Relaxed structures: ScMoFe

In ScMoFe, every Sc atom was replaced by Ti, Lu or Hf. Each began in the structure of ScMoFe, and the atoms and the lattice relaxed within its symmetry.

TiMoFe (Imma), held on the lattice of ScMoFe, spin-polarized, relaxed in PBEsol (VASP):
{"group": "Imma", "cell": {"a": 5.087, "b": 5.185, "c": 7.015}, "sites": [["Fe", "4a", 0, 0, 0], ["Mo", "4c", 0.25, 0.25, 0.25], ["Ti", "4e", 0, 0.25, 0.6285]]}
